Magnetic moments of Mg2Ta2VO8 (C2/c)

The starting structure is that of Mg2Nb2VO8 (C2/c), with Nb replaced by Ta.

Method
VASP relaxed the atoms and the lattice in PBE+U, with PBE PAW potentials (O, Mg, V_pv, Ta_pv), a 520 eV cutoff, Gaussian smearing of 0.05 eV, U = 3.25 eV on V d and 4×4×4 k-points along the computed cell's own vectors. r2SCAN was run once at that geometry, with no U, from the same starting spins. The spins are collinear and spin–orbit coupling is left out, so no moment has an orbital part. An atom's moment is the part within a sphere round it, so the atoms' moments needn't add up to the cell's. In a test, such moments on V to Ni lay typically 0.2 to 0.4 μB from measured ordered moments. In a test, a search of spin orders like the one below ended with antiparallel spins for three in four known antiferromagnets, and with parallel ones for seven in eight ferromagnets.

Computing times, on virtual CPUs of a shared server
Method | k-points | Work | Runs | Total CPU time
PBE+U (VASP) | 4×4×4 | 1 cell of 26 atoms, relaxed | 5 | 3.4 h
r2SCAN (VASP) | 4×4×4 | 1 cell of 26 atoms, fixed geometry | 1 | 78 min
A total includes any relaxation, mostly from another method's geometry, and further runs for band edges, spin states, other properties or references, whose cells and meshes can differ.

The PBE+U formation energy is against the pure elements, each relaxed by the same method but with no U on V. It includes the fitted corrections of Wang et al. (2021) that the Materials Project uses: −0.687 eV for each O and −1.700 eV for each V. In a test on known compounds, such values lay typically 0.05 eV per atom from measured enthalpies, and over 0.18 in one case of ten. It doesn't show whether the crystal is stable against other compounds.

Structure
The crystal is monoclinic (C2/c). Its 26-atom cell in extended XYZ format, in Å:
26
Lattice="9.6523 -3.0102 0.035 9.6523 3.0102 0.035 -0.0268 0 5.2169" pbc="T T T"
O 11.051 2.349 2.228
O 8.24 2.349 0.451
O 8.227 -2.349 3.059
O 11.037 -2.349 4.836
O 10.8 0.765 4.748
O 8.464 0.765 3.147
O 8.478 -0.765 0.539
O 10.813 -0.765 2.14
O 3.609 -0.626 0.241
O 15.682 -0.626 2.438
O 13.355 -0.881 0.664
O 5.936 -0.881 2.014
O 5.922 0.881 4.623
O 13.342 0.881 3.273
O 3.596 0.626 2.849
O 15.669 0.626 5.046
Mg 5.241 -0.859 3.91
Mg 14.023 -0.859 3.985
Mg 14.036 0.859 1.376
Mg 5.255 0.859 1.302
V 9.632 -0.87 3.948
V 9.646 0.87 1.339
Ta 11.903 2.026 3.975
Ta 7.361 2.026 3.92
Ta 7.375 -2.026 1.312
Ta 11.916 -2.026 1.367

Spin moments in μB, in the same order of atoms:
PBE+U: 0.01 0.01 −0.01 −0.01 0.00 0.00 0.00 0.00 0.00 0.00 0.00 0.00 0.00 0.00 0.00 0.00 0.00 0.00 0.00 0.00 2.67 −2.67 0.00 0.00 0.00 0.00
r2SCAN: 0.00 0.00 0.00 0.00 0.00 0.00 0.00 0.00 0.00 0.00 0.00 0.00 0.00 0.00 0.00 0.00 0.00 0.00 0.00 0.00 2.57 −2.57 0.00 0.00 0.00 0.00

Results
Net spin moment of the 26-atom cell: PBE+U gives 0.00 μB, r2SCAN gives 0.00 μB
Formation energy: PBE+U gives −3.126 eV/atom
Volume: PBE+U gives 11.66 Å³ per atom

In PBE+U the state given has antiparallel spins that cancel, and a gap at the computed k-points. Its spins started with sizes of 3 μB on V. The crystal was first relaxed from a start with parallel spins, and one other pattern of signs was then tried at that geometry. That lay 40 meV per atom of V below the first state, so it was relaxed in its turn and is the one given. The first had parallel spins, with a net moment of 6.00 μB for this cell. An order that wasn't tried may lie lower. The relaxation kept the symmetry of the atoms and their starting spins. Any distortions of under 0.02 Å were then averaged out.